Relaxed structures: In2SbBi

The outermost plane of Bi on both faces of a (11-20) film of In2SbBi was replaced by P or As. The film has 12 atoms in its cell. They relaxed, at the in-plane lattice that an earlier step gave it.

A (11-20) film of In2SbBi, about 7 Å thick ({110} on the underlying cubic axes), relaxed in PBE (Quantum ESPRESSO):
12
Lattice="8.2616 -0.0003 0 -2.7531 7.7886 0 0 0 17.7677" pbc="T T F"
Bi -1.429 6.86 6.18
Sb 4.099 2.938 6.283
In 3.934 0.164 7.002
In 6.654 4.032 6.973
Bi 0.234 2.752 8.884
In 3.08 3.734 8.884
Sb 2.962 6.67 8.884
In -2.495 7.534 8.884
In 3.934 0.164 10.766
In 6.654 4.032 10.795
Sb 4.099 2.938 11.485
Bi -1.429 6.86 11.588

A (11-20) film of In2SbBi, about 7 Å thick ({110} on the underlying cubic axes), with P for the outermost Bi, relaxed in PBE (Quantum ESPRESSO):
12
Lattice="8.2616 -0.0003 0 -2.7531 7.7886 0 0 0 18.4161" pbc="T T F"
Sb 4.112 2.929 6.634
P -1.317 6.778 6.939
In 6.669 4.205 7.346
In 3.776 0.096 7.38
Bi 0.226 2.747 9.208
In 3.045 3.748 9.208
Sb 2.973 6.669 9.208
In -2.426 7.496 9.208
In 3.776 0.096 11.036
In 6.669 4.205 11.07
P -1.317 6.778 11.478
Sb 4.112 2.929 11.782

A (11-20) film of In2SbBi, about 7 Å thick ({110} on the underlying cubic axes), with As for the outermost Bi, relaxed in PBE (Quantum ESPRESSO):
12
Lattice="8.2616 -0.0003 0 -2.7531 7.7886 0 0 0 18.4161" pbc="T T F"
Sb 4.11 2.931 6.624
As -1.353 6.804 6.814
In 6.662 4.152 7.336
In 3.824 0.12 7.367
Bi 0.231 2.745 9.208
In 3.055 3.745 9.208
Sb 2.972 6.67 9.208
In -2.444 7.505 9.208
In 3.824 0.12 11.049
In 6.662 4.152 11.08
As -1.353 6.804 11.602
Sb 4.11 2.931 11.792
